Computed properties of Ta5VCN2 (P3m1)

This crystal was modelled from Ta5NbCN2 (P3m1; itself made from Ta2N by substitution) by replacing Nb by V.

Structure relaxed by r2SCAN in our DFT code. Relaxed separately: PBEsol (our DFT code).

Computing times, on virtual CPUs of a shared AMD EPYC server
Method | k-points | One run
r2SCAN (our DFT code) | 12×12×2 | 55 s on 1 CPU
PBEsol (our DFT code) | 12×12×2 | 37 s on 1 CPU
SCAN (VASP) | 12×12×2 | not given
PBEsol+DMFT (w2dynamics) | 14×14×4 | not given
One run is the wall time to compute the 9-atom cell from scratch, at fixed geometry with those k-points, plus any analysis of its bands, orbitals and charges, which differs between methods. DMFT's k-points and times are for primitive cells, which can have fewer atoms, and one run covers its bands and all the iterations of its loop.

The formation energy's elemental references include diamond-cubic C. The resistivity is only the part that phonons cause in a perfect, ordered crystal, by the Boltzmann equation with harmonic phonons and no thermal expansion. In tests, half of 74 compounds measured 1.1 to 2 times r2SCAN's value, or 1.2 to 2.1 times PBEsol's, in part from their defects. A quarter measured more, carbides often several times as much, and a few about a third less than was computed. Spin-orbit coupling is left out, and can matter with Ta: in tests with Ta, W, Re, Ir and Pt, leaving it out put the resistivity 4 to 36% low. The mean over directions is the inverse of the mean conductivity, and is near a polycrystal's value.

Formation energy (eV/atom): r2SCAN gives −0.851, PBEsol gives −0.849
Volume per atom (Å³): r2SCAN gives 13.06, PBEsol gives 12.89
Resistivity from phonons at 300 K (mean over directions), in μΩ cm: r2SCAN gives 42.0, PBEsol gives 27.5
Bulk modulus (GPa): PBEsol gives 273

It has no band gap in r2SCAN, and the states at the Fermi level are mainly Ta d and V d. Dynamical mean-field theory (PBEsol+DMFT in w2dynamics; U = 5.8 eV and J = 0.64 eV on V d; a static U of 6 eV on N p) describes the paramagnet at 600 K. Such results depend on U and J, and some true Mott insulators stay metals. The paramagnet is a Fermi liquid. It has a mass enhancement of 1.1 and no large unscreened d moment.

At 0 K, r2SCAN finds no imaginary vibration in a supercell of 450 atoms.

The crystal is trigonal (P3m1). Its primitive cell in JSON:
{"lattice_angstrom": [[3.0682, 0.0, 0.0], [-1.5341, 2.6571, 0.0], [0.0, 0.0, 14.4168]], "species": ["C", "N", "N", "V", "Ta", "Ta", "Ta", "Ta", "Ta"], "fractional": [[0.3333, 0.6667, 0.665], [0.3333, 0.6667, 0.0068], [0.3333, 0.6667, 0.3235], [0.0, 0.0, 0.2513], [0.6667, 0.3333, 0.0939], [0.0, 0.0, 0.5775], [0.6667, 0.3333, 0.4091], [0.0, 0.0, 0.9202], [0.6667, 0.3333, 0.7527]]}